Relaxed structures: MgSn4Te5

Films of MgSn4Te5 with (11-20) faces were cut to different thicknesses. Each has the bulk's composition, and bare surfaces. Indices refer to the conventional cell of the ordered crystal (R-3m). On the cubic axes of the simpler crystal in which Mg and Sn aren't told apart, (11-20) is of the type {110}. The in-plane lattice was held at the bulk's, and all atoms relaxed.

MgSn4Te5 (R-3m), relaxed in PBEsol:
{"group": "R-3m", "cell": {"a": 4.411, "c": 53.704}, "sites": [["Mg", "3a", 0, 0, 0], ["Sn", "6c", 0, 0, 0.2008], ["Sn", "6c", 0, 0, 0.398], ["Te", "3b", 0, 0, 0.5], ["Te", "6c", 0, 0, 0.0986], ["Te", "6c", 0, 0, 0.3037]]}

The (11-20) surface of MgSn4Te5 (R-3m), 4.4 Å film, relaxed in r2SCAN:
20
Lattice="18.3469 0.0107 0 -1.0876 7.6443 0 0 0 15.2057" pbc="T T F"
Te 1.482 2.117 6.381
Te 15.778 5.538 6.381
Te 9.173 0.005 6.533
Te 12.469 2.8 6.565
Te 4.79 4.855 6.565
Sn 14.658 0.53 6.737
Sn 6.999 2.417 6.68
Sn 10.261 5.238 6.68
Sn 2.602 7.125 6.737
Mg -0.544 3.822 7.504
Mg 0 0 7.702
Sn 10.804 1.416 8.526
Sn 3.145 3.303 8.469
Sn 14.114 4.352 8.469
Sn 6.455 6.239 8.526
Te 5.334 1.032 8.64
Te 11.925 6.623 8.64
Te 8.63 3.828 8.673
Te 16.321 1.715 8.825
Te 0.938 5.94 8.825

The (11-20) surface of MgSn4Te5 (R-3m), 4.4 Å film, relaxed in PBEsol:
20
Lattice="18.0821 0.0003 0 -1.0762 7.564 0 0 0 15.2057" pbc="T T F"
Te 1.478 2.064 6.354
Te 15.528 5.5 6.354
Te 9.041 0 6.456
Te 12.287 2.768 6.502
Te 4.719 4.797 6.502
Sn 6.899 2.399 6.742
Sn 10.107 5.166 6.742
Sn 14.445 0.481 6.77
Sn 2.561 7.083 6.77
Mg -0.538 3.782 7.489
Mg 0 0 7.716
Sn 3.099 3.301 8.436
Sn 13.907 4.263 8.436
Sn 10.645 1.384 8.464
Sn 6.361 6.181 8.464
Te 5.257 1.015 8.703
Te 8.503 3.782 8.749
Te 11.749 6.55 8.703
Te 16.066 1.718 8.852
Te 0.94 5.846 8.852

The (11-20) surface of MgSn4Te5 (R-3m), 6.6 Å film, relaxed in r2SCAN:
30
Lattice="18.3469 0.0107 0 -1.0876 7.6443 0 0 0 17.4114" pbc="T T F"
Sn 14.276 1.084 6.441
Sn 2.983 6.571 6.441
Te 12.343 3.104 6.47
Te 4.916 4.551 6.47
Te 9.173 0.005 6.557
Te 1.16 1.746 6.556
Te 16.099 5.909 6.556
Sn 7.09 2.091 6.659
Sn 10.169 5.564 6.659
Mg -0.544 3.822 6.96
Mg 0 0 8.706
Te 5.332 0.731 8.706
Sn 10.92 1.636 8.706
Te 16.013 2.038 8.706
Sn 2.821 2.961 8.706
Te 8.63 3.828 8.706
Sn 14.438 4.694 8.706
Te 1.246 5.617 8.706
Sn 6.339 6.019 8.706
Te 11.928 6.924 8.706
Mg -0.544 3.822 10.451
Sn 7.09 2.091 10.752
Sn 10.169 5.564 10.752
Te 9.173 0.005 10.854
Te 1.16 1.746 10.855
Te 12.343 3.104 10.941
Te 4.916 4.551 10.941
Te 16.099 5.909 10.855
Sn 14.276 1.084 10.97
Sn 2.983 6.571 10.97

The (11-20) surface of MgSn4Te5 (R-3m), 6.6 Å film, relaxed in PBEsol:
30
Lattice="18.0821 0.0003 0 -1.0762 7.564 0 0 0 17.4114" pbc="T T F"
Sn 14.086 0.933 6.467
Te 12.208 3.069 6.541
Te 4.798 4.496 6.541
Sn 2.92 6.632 6.467
Te 9.041 0 6.562
Te 1.221 1.691 6.598
Sn 6.96 2.13 6.594
Sn 10.046 5.435 6.594
Te 15.785 5.873 6.598
Mg -0.538 3.782 7.001
Mg 0 0 8.706
Te 5.257 0.795 8.706
Sn 10.704 1.566 8.706
Te 15.782 1.982 8.706
Sn 2.875 3.004 8.706
Te 8.503 3.782 8.706
Sn 14.131 4.56 8.706
Te 1.224 5.582 8.706
Sn 6.302 5.998 8.706
Te 11.749 6.769 8.706
Mg -0.538 3.782 10.411
Te 9.041 0 10.849
Te 1.221 1.691 10.813
Sn 6.96 2.13 10.817
Sn 10.046 5.435 10.817
Te 15.785 5.873 10.813
Sn 14.086 0.933 10.945
Te 12.208 3.069 10.87
Te 4.798 4.496 10.87
Sn 2.92 6.632 10.945

The (11-20) surface of MgSn4Te5 (R-3m), 8.8 Å film, relaxed in r2SCAN:
40
Lattice="18.3469 0.0107 0 -1.0876 7.6443 0 0 0 19.617" pbc="T T F"
Te 1.404 2.038 6.161
Te 12.47 2.845 6.246
Te 4.789 4.81 6.246
Te 15.855 5.617 6.161
Te 9.173 0.005 6.27
Sn 14.576 0.642 6.533
Sn 7.008 2.357 6.511
Sn 10.251 5.298 6.511
Sn 2.683 7.013 6.533
Mg -0.544 3.822 7.203
Mg 0 0 7.552
Sn 3.11 3.257 8.232
Sn 14.149 4.398 8.232
Sn 10.829 1.465 8.253
Sn 6.43 6.19 8.253
Te 5.332 0.975 8.49
Te 8.63 3.828 8.495
Te 11.927 6.68 8.49
Te 16.293 1.817 8.616
Te 0.967 5.838 8.616
Te 1.51 2.016 11.001
Te 15.749 5.639 11.001
Te 9.173 0.005 11.122
Te 12.471 2.857 11.127
Te 4.788 4.798 11.127
Sn 14.693 0.576 11.385
Sn 6.974 2.368 11.364
Sn 10.286 5.287 11.364
Sn 2.566 7.08 11.385
Mg -0.544 3.822 12.065
Mg 0 0 12.414
Sn 10.795 1.476 13.106
Sn 3.227 3.19 13.084
Sn 14.032 4.465 13.084
Sn 6.464 6.179 13.106
Te 8.63 3.828 13.347
Te 5.333 0.988 13.371
Te 11.926 6.667 13.371
Te 16.399 1.795 13.456
Te 0.861 5.86 13.456

The (11-20) surface of MgSn4Te5 (R-3m), 8.8 Å film, relaxed in PBEsol:
40
Lattice="18.0821 0.0003 0 -1.0762 7.564 0 0 0 19.617" pbc="T T F"
Te 9.041 0 6.334
Te 1.392 1.924 6.265
Te 12.286 2.825 6.3
Te 4.72 4.739 6.3
Te 15.614 5.641 6.265
Sn 14.394 0.628 6.685
Sn 6.895 2.329 6.66
Sn 10.111 5.236 6.66
Sn 2.612 6.936 6.685
Mg -0.538 3.782 7.241
Mg 0 0 7.804
Sn 10.67 1.452 8.328
Sn 3.083 3.219 8.305
Sn 13.923 4.346 8.305
Sn 6.336 6.112 8.328
Te 5.25 0.935 8.658
Te 8.503 3.782 8.659
Te 11.756 6.629 8.658
Te 16.046 1.883 8.77
Te 0.96 5.681 8.77
Te 1.498 1.899 10.847
Te 15.508 5.665 10.847
Te 9.041 0 10.958
Te 12.294 2.847 10.959
Te 4.712 4.717 10.959
Sn 14.461 0.564 11.312
Sn 6.874 2.33 11.289
Sn 10.132 5.234 11.289
Sn 2.545 7.001 11.312
Mg -0.538 3.782 11.813
Mg 0 0 12.376
Sn 3.15 3.154 12.932
Sn 13.855 4.41 12.932
Sn 10.649 1.454 12.957
Sn 6.357 6.111 12.957
Te 5.258 0.957 13.317
Te 8.503 3.782 13.283
Te 11.748 6.607 13.317
Te 16.152 1.859 13.352
Te 0.854 5.706 13.352
